Relaxed structures: ZrTiO4

In ZrTiO4, every Ti atom was replaced by Ge, Nb or Hf. Each began in the structure of ZrTiO4, and the atoms and the lattice relaxed within its symmetry.

ZrHfO4 (P-4m2), held on the lattice of ZrTiO4, relaxed in PBE (VASP):
{"group": "P-4m2", "cell": {"a": 3.516, "c": 5.273}, "sites": [["Hf", "1c", 0.5, 0.5, 0.5], ["O", "2g", 0, 0.5, 0.3023], ["O", "2g", 0, 0.5, 0.7983], ["Zr", "1a", 0, 0, 0]]}
